Relaxed structures from a DFT study of Fe on Si's site in Si3N4 (P63/m)

They can include metastable forms, forms that only their symmetry keeps from distorting, and reference structures, such as a clean host or a free molecule. Many lattices were held, and may come from another functional.

A supercell with the defect (1 Fe, 48 N and 35 Si atoms, charge -1, net moment 5 μB), relaxed in r2SCAN:
84
Lattice="3.8027 -6.5864 5.8111 -7.6053 0 5.8111 -3.8027 -6.5864 -5.8111" pbc="T T T"
N -2.795 -8.75 -2.177
N -6.248 -6.413 -2.155
N -2.413 -4.597 -2.179
N -1.112 -11.028 -0.881
Si -3.589 -9.273 -0.724
N -5.177 -8.562 -0.722
N -9 -6.804 -0.739
N -1.443 -6.771 -0.731
Si -6.213 -5.437 -0.722
Si -1.59 -5.051 -0.73
N -4.799 -4.438 -0.684
N -1.379 -1.958 -0.732
Fe -0.265 -10.51 0.728
N -7.604 -8.778 0.717
N -2.786 -8.76 0.727
N 0.015 -8.635 0.734
Si -6.012 -8.106 0.731
Si -8.983 -7.73 0.727
Si -1.389 -7.712 0.729
N -6.197 -6.384 0.736
N -2.408 -4.594 0.734
Si -4.001 -3.915 0.741
N -3.803 -2.197 0.731
Si -2.214 -1.508 0.724
Si -2.457 -12.032 2.206
Si -5.415 -11.658 2.176
N -3.834 -10.984 2.166
Si -3.592 -9.273 2.178
N -5.178 -8.557 2.182
N -8.997 -6.801 2.193
N -1.451 -6.773 2.191
Si -6.214 -5.434 2.186
Si 1.393 -5.419 2.174
Si -9.177 -5.071 2.178
Si -1.585 -5.055 2.187
N -7.58 -4.39 2.206
N -4.808 -4.423 2.184
N 0.006 -4.38 2.183
Si -7.396 -2.675 2.18
Si 0.21 -2.663 2.18
N -1.377 -1.963 2.179
N -1.109 -11.038 2.336
N -6.231 -11.207 3.628
Si -7.824 -10.505 3.613
N -7.604 -8.783 3.632
N -2.794 -8.755 3.63
N -0.014 -8.796 3.648
Si -6.015 -8.11 3.64
Si 1.573 -8.119 3.617
Si -8.986 -7.744 3.643
Si -1.387 -7.746 3.626
N -6.19 -6.381 3.639
N 1.348 -6.407 3.6
N -2.427 -4.606 3.635
Si -4.01 -3.912 3.626
N -6.586 -2.17 3.632
N -3.805 -2.206 3.618
Si -2.217 -1.531 3.639
Si -5.179 -1.159 3.627
Si -0.22 -10.519 3.657
Si -5.375 -11.66 5.083
N -3.778 -10.977 5.057
Si -3.593 -9.264 5.081
N -5.167 -8.546 5.087
N -1.423 -6.798 5.084
Si -6.216 -5.416 5.081
Si 1.348 -5.446 5.053
Si -1.607 -5.073 5.087
N -7.6 -4.379 5.09
N -4.822 -4.392 5.067
N -0.029 -4.397 5.086
Si -7.398 -2.661 5.084
N -6.122 -11.243 6.535
N -2.782 -8.77 6.537
Si -6.008 -8.071 6.536
Si -1.384 -7.748 6.534
N 1.388 -6.377 6.535
N -6.14 -6.339 6.529
N -2.446 -4.628 6.531
Si -4.018 -3.906 6.52
N -6.591 -2.159 6.537
N -5.167 -8.546 7.987
N -1.418 -6.798 7.984
N -4.818 -4.396 7.958

A supercell with the defect (1 Fe, 120 N and 89 Si atoms, charge -1, net moment 5 μB), relaxed in r2SCAN:
210
Lattice="0 -13.1728 0 -11.408 -6.5864 0 0 0 -14.5277" pbc="T T T"
N -9.926 -17.831 -13.801
N -6.584 -15.36 -13.801
N -3.804 -15.366 -13.801
N -11.389 -15.216 -13.801
Si -9.808 -14.653 -13.801
Si -5.19 -14.332 -13.801
N -2.417 -12.959 -13.801
N -9.937 -12.917 -13.801
N -6.259 -11.218 -13.801
Si -7.826 -10.487 -13.801
Fe -0.265 -10.506 -13.801
N -7.604 -8.776 -13.801
N -2.785 -8.759 -13.801
N -10.393 -8.746 -13.801
Si -6.011 -8.104 -13.801
Si -8.983 -7.729 -13.801
Si -1.387 -7.712 -13.801
N -6.19 -6.379 -13.801
N -2.417 -4.597 -13.801
Si -4.006 -3.91 -13.801
Si -2.216 -1.503 -13.801
Si -5.417 -11.66 -12.351
N -3.838 -10.982 -12.35
Si -3.59 -9.272 -12.35
Si -9.179 -18.245 -12.348
Si -7.396 -15.849 -12.346
N -8.967 -15.124 -12.348
N -5.227 -13.384 -12.348
Si -10.02 -11.999 -12.347
Si -2.456 -12.028 -12.32
N -8.629 -10.968 -12.338
Si -11.201 -9.248 -12.348
N -5.178 -8.559 -12.349
N -8.993 -6.803 -12.334
N -1.446 -6.772 -12.336
Si -6.214 -5.432 -12.346
Si -1.592 -5.054 -12.344
N -7.582 -4.39 -12.319
N -4.806 -4.422 -12.35
N 0 -4.379 -12.344
N -1.38 -1.96 -12.345
N -1.112 -11.028 -12.191
N -10.023 -17.787 -10.888
N -6.585 -15.35 -10.891
Si -9.822 -14.694 -10.903
Si -5.187 -14.331 -10.894
N -10 -12.962 -10.899
N -2.457 -12.996 -10.869
N -6.242 -11.212 -10.89
Si -7.816 -10.493 -10.888
Si -0.219 -10.512 -10.871
N -10.391 -8.758 -10.891
N -7.599 -8.782 -10.879
N -2.796 -8.754 -10.893
N -0.004 -8.784 -10.879
Si -6.008 -8.108 -10.895
Si -8.982 -7.744 -10.89
Si -1.385 -7.744 -10.9
N -6.184 -6.384 -10.892
N -2.423 -4.602 -10.887
Si -4.014 -3.919 -10.894
N -3.813 -2.207 -10.894
Si -2.225 -1.529 -10.889
Si -9.195 -18.24 -9.443
Si -7.397 -15.849 -9.444
N -8.979 -15.139 -9.445
N -5.22 -13.382 -9.44
Si -10.027 -12.02 -9.444
Si -2.419 -12.023 -9.438
Si -5.393 -11.657 -9.443
N -8.627 -10.997 -9.438
N -3.802 -10.979 -9.439
N -1.012 -11.013 -9.404
Si -11.2 -9.262 -9.442
Si -3.591 -9.263 -9.443
N -5.178 -8.563 -9.439
N -9.01 -6.794 -9.436
N -1.412 -6.793 -9.441
Si -6.223 -5.435 -9.442
Si -1.59 -5.07 -9.441
N -7.601 -4.394 -9.432
N -4.818 -4.42 -9.44
N 0.001 -4.392 -9.438
N -1.378 -1.975 -9.439
N -10.022 -17.788 -7.984
N -11.405 -15.372 -7.982
N -6.587 -15.352 -7.989
Si -9.815 -14.695 -7.992
Si -5.187 -14.331 -7.99
N -9.999 -12.97 -7.99
N -2.401 -12.973 -7.983
N -6.23 -11.206 -7.989
Si -7.815 -10.502 -7.988
Si -0.203 -10.505 -7.979
N -10.391 -8.762 -7.989
N -7.606 -8.786 -7.985
N -2.785 -8.762 -7.989
Si -6.014 -8.111 -7.99
Si -8.986 -7.744 -7.989
Si -1.379 -7.746 -7.991
N -6.193 -6.386 -7.989
N -2.427 -4.619 -7.988
Si -4.011 -3.916 -7.99
N -3.805 -2.2 -7.989
Si -2.214 -1.521 -7.989
Si -9.188 -18.243 -6.537
Si -7.394 -15.851 -6.537
N -8.977 -15.142 -6.537
N -5.216 -13.382 -6.537
Si -10.027 -12.022 -6.537
Si -2.419 -12.021 -6.537
Si -5.392 -11.656 -6.537
N -8.624 -11.003 -6.537
N -3.801 -10.98 -6.538
N -1.015 -11.005 -6.537
Si -11.2 -9.263 -6.537
Si -3.591 -9.263 -6.537
N -5.178 -8.562 -6.537
N -9.011 -6.796 -6.537
N -1.408 -6.795 -6.537
Si -6.22 -5.436 -6.537
Si -1.591 -5.072 -6.537
N -7.598 -4.395 -6.538
N -4.817 -4.417 -6.537
N 0.001 -4.394 -6.538
N -1.377 -1.975 -6.537
N -10.022 -17.788 -5.091
N -11.405 -15.372 -5.092
N -6.587 -15.352 -5.086
Si -9.815 -14.695 -5.083
Si -5.187 -14.331 -5.084
N -9.999 -12.97 -5.085
N -2.401 -12.973 -5.092
N -6.23 -11.206 -5.086
Si -7.815 -10.502 -5.086
Si -0.203 -10.505 -5.096
N -10.391 -8.762 -5.086
N -7.606 -8.786 -5.089
N -2.785 -8.762 -5.086
Si -6.014 -8.111 -5.085
Si -8.986 -7.744 -5.086
Si -1.379 -7.746 -5.084
N -6.193 -6.386 -5.086
N -2.427 -4.619 -5.087
Si -4.011 -3.916 -5.085
N -3.805 -2.2 -5.086
Si -2.214 -1.521 -5.086
N -1.012 -11.013 -3.671
Si -9.195 -18.24 -3.632
Si -7.397 -15.849 -3.631
N -8.979 -15.139 -3.63
N -5.22 -13.382 -3.635
Si -10.027 -12.02 -3.631
Si -2.419 -12.023 -3.637
Si -5.393 -11.657 -3.631
N -8.627 -10.997 -3.637
N -3.802 -10.979 -3.636
Si -11.2 -9.262 -3.633
Si -3.591 -9.263 -3.631
N -5.178 -8.563 -3.635
N -9.01 -6.794 -3.638
N -1.412 -6.793 -3.634
Si -6.223 -5.435 -3.633
Si -1.591 -5.07 -3.634
N -7.601 -4.394 -3.643
N -4.818 -4.42 -3.635
N 0.001 -4.392 -3.637
N -1.378 -1.975 -3.636
N -10.023 -17.787 -2.187
N -6.585 -15.351 -2.184
Si -9.822 -14.694 -2.171
Si -5.187 -14.331 -2.181
N -10 -12.962 -2.176
N -2.457 -12.996 -2.206
N -6.242 -11.212 -2.185
Si -7.816 -10.493 -2.187
Si -0.219 -10.512 -2.204
N -10.391 -8.758 -2.184
N -7.599 -8.782 -2.195
N -2.796 -8.754 -2.182
N -0.004 -8.784 -2.195
Si -6.008 -8.108 -2.179
Si -8.982 -7.744 -2.185
Si -1.385 -7.744 -2.175
N -6.184 -6.384 -2.182
N -2.423 -4.602 -2.188
Si -4.014 -3.919 -2.181
N -3.813 -2.207 -2.181
Si -2.225 -1.529 -2.186
N -1.112 -11.028 -0.884
Si -2.456 -12.028 -0.755
N -7.582 -4.39 -0.757
Si -9.179 -18.245 -0.727
Si -7.396 -15.849 -0.729
N -8.967 -15.124 -0.727
N -5.227 -13.384 -0.727
Si -10.02 -11.999 -0.728
Si -5.417 -11.66 -0.724
N -8.629 -10.968 -0.737
N -3.838 -10.982 -0.724
Si -3.59 -9.272 -0.725
Si -11.201 -9.248 -0.727
N -5.178 -8.559 -0.726
N -8.994 -6.803 -0.741
N -1.446 -6.772 -0.739
Si -6.214 -5.432 -0.729
Si -1.592 -5.054 -0.731
N -4.806 -4.422 -0.725
N 0 -4.379 -0.73
N -1.38 -1.96 -0.73

A supercell with the defect (1 Fe, 48 N and 35 Si atoms, charge -1, net moment 5 μB), relaxed in HSE06:
84
Lattice="3.7991 -6.5802 5.8041 -7.5982 0 5.8041 -3.7991 -6.5802 -5.8041" pbc="T T T"
N -2.791 -8.743 -2.174
N -6.244 -6.412 -2.151
N -2.412 -4.594 -2.177
N -1.114 -11.022 -0.88
Si -3.583 -9.268 -0.723
N -5.171 -8.557 -0.72
N -8.99 -6.799 -0.738
N -1.441 -6.765 -0.731
Si -6.21 -5.437 -0.72
Si -1.59 -5.046 -0.729
N -4.797 -4.438 -0.681
N -1.377 -1.959 -0.731
Fe -0.267 -10.499 0.728
N -7.597 -8.773 0.716
N -2.781 -8.754 0.727
N 0.015 -8.626 0.733
Si -6.006 -8.104 0.73
Si -8.973 -7.724 0.727
Si -1.386 -7.704 0.729
N -6.192 -6.383 0.736
N -2.408 -4.591 0.733
Si -3.999 -3.914 0.742
N -3.8 -2.198 0.731
Si -2.212 -1.511 0.723
Si -2.457 -12.026 2.205
Si -5.411 -11.648 2.174
N -3.831 -10.976 2.164
Si -3.586 -9.268 2.176
N -5.172 -8.553 2.18
N -8.987 -6.797 2.19
N -1.45 -6.767 2.189
Si -6.211 -5.434 2.184
Si 1.388 -5.418 2.172
Si -9.168 -5.068 2.175
Si -1.584 -5.05 2.184
N -7.573 -4.388 2.204
N -4.805 -4.423 2.182
N 0.005 -4.378 2.18
Si -7.387 -2.676 2.178
Si 0.212 -2.663 2.178
N -1.375 -1.965 2.176
N -1.111 -11.031 2.334
N -6.227 -11.199 3.625
Si -7.821 -10.498 3.606
N -7.597 -8.779 3.627
N -0.015 -8.792 3.645
N -2.79 -8.749 3.626
Si -6.009 -8.107 3.636
Si 1.571 -8.117 3.612
Si -8.975 -7.738 3.639
Si -1.384 -7.74 3.622
N -6.185 -6.38 3.635
N 1.344 -6.406 3.595
N -2.427 -4.603 3.631
Si -4.009 -3.911 3.622
N -6.578 -2.17 3.628
N -3.801 -2.207 3.613
Si -2.214 -1.535 3.635
Si -5.172 -1.159 3.623
Si -0.224 -10.512 3.655
Si 1.344 -5.446 5.046
Si -5.37 -11.651 5.077
N -3.775 -10.969 5.052
Si -3.588 -9.258 5.075
N -5.161 -8.541 5.081
N -1.422 -6.792 5.078
Si -6.213 -5.415 5.075
Si -1.606 -5.069 5.081
N -7.594 -4.377 5.084
N -4.82 -4.391 5.06
N -0.03 -4.396 5.08
Si -7.389 -2.661 5.078
N -6.118 -11.237 6.528
N -2.778 -8.764 6.529
Si -6.002 -8.066 6.528
Si -1.381 -7.741 6.526
N 1.386 -6.375 6.527
N -6.135 -6.336 6.521
N -2.446 -4.626 6.524
Si -4.016 -3.904 6.512
N -6.583 -2.159 6.529
N -4.816 -4.396 7.947
N -5.161 -8.54 7.978
N -1.417 -6.793 7.975

A supercell with the defect (1 Fe, 48 N and 35 Si atoms, charge -1, net moment 5 μB), relaxed in PBEsol:
84
Lattice="3.8129 -6.6042 5.8211 -7.6259 0 5.8211 -3.8129 -6.6042 -5.8211" pbc="T T T"
N -2.792 -8.773 -2.18
N -6.269 -6.443 -2.16
N -2.426 -4.603 -2.182
N -1.124 -11.059 -0.873
Si -3.587 -9.302 -0.724
N -5.185 -8.597 -0.723
N -9.023 -6.811 -0.739
N -1.44 -6.783 -0.731
Si -6.237 -5.463 -0.725
Si -1.598 -5.057 -0.73
N -4.822 -4.455 -0.688
N -1.375 -1.975 -0.733
Fe -0.279 -10.547 0.73
N -7.626 -8.804 0.718
N -2.789 -8.777 0.729
N 0.014 -8.678 0.736
Si -6.025 -8.142 0.732
Si -9 -7.743 0.729
Si -1.384 -7.732 0.731
N -6.218 -6.414 0.736
N -2.422 -4.601 0.736
Si -4.024 -3.927 0.742
N -3.813 -2.207 0.733
Si -2.216 -1.528 0.725
Si -2.471 -12.077 2.207
Si -5.435 -11.68 2.179
N -3.844 -11.015 2.168
Si -3.59 -9.302 2.182
N -5.187 -8.592 2.187
N -9.02 -6.81 2.196
N -1.449 -6.785 2.194
Si -6.24 -5.462 2.189
Si 1.39 -5.446 2.18
Si -9.208 -5.074 2.182
Si -1.592 -5.061 2.19
N -7.602 -4.404 2.21
N -4.832 -4.441 2.187
N 0.007 -4.395 2.188
Si -7.403 -2.687 2.184
Si 0.224 -2.676 2.184
N -1.374 -1.981 2.183
N -1.12 -11.07 2.331
N -6.255 -11.23 3.635
Si -7.856 -10.531 3.623
N -7.626 -8.807 3.638
N -2.791 -8.778 3.636
Si 1.582 -8.156 3.624
Si -6.027 -8.146 3.647
Si -9.003 -7.757 3.649
Si -1.381 -7.759 3.633
N -6.211 -6.412 3.645
N 1.349 -6.437 3.609
N -2.441 -4.613 3.641
Si -4.034 -3.924 3.632
N -6.593 -2.176 3.638
N -3.816 -2.214 3.624
Si -2.219 -1.55 3.645
Si -5.185 -1.154 3.634
Si -0.231 -10.546 3.66
N -0.014 -8.822 3.655
Si -5.395 -11.68 5.091
N -3.789 -11.009 5.065
Si -3.59 -9.293 5.09
N -5.174 -8.581 5.096
N -1.424 -6.808 5.093
Si 1.344 -5.472 5.065
Si -6.242 -5.444 5.091
Si -1.616 -5.078 5.096
N -7.621 -4.394 5.1
N -4.848 -4.409 5.076
N -0.029 -4.411 5.096
Si -7.406 -2.674 5.093
N -6.155 -11.259 6.547
N -2.778 -8.794 6.549
Si -6.023 -8.112 6.548
Si -1.379 -7.761 6.546
N -6.161 -6.372 6.542
N 1.384 -6.409 6.547
N -2.462 -4.634 6.543
Si -4.042 -3.916 6.532
N -6.597 -2.166 6.549
N -5.174 -8.58 8.001
N -1.419 -6.807 7.998
N -4.842 -4.411 7.975
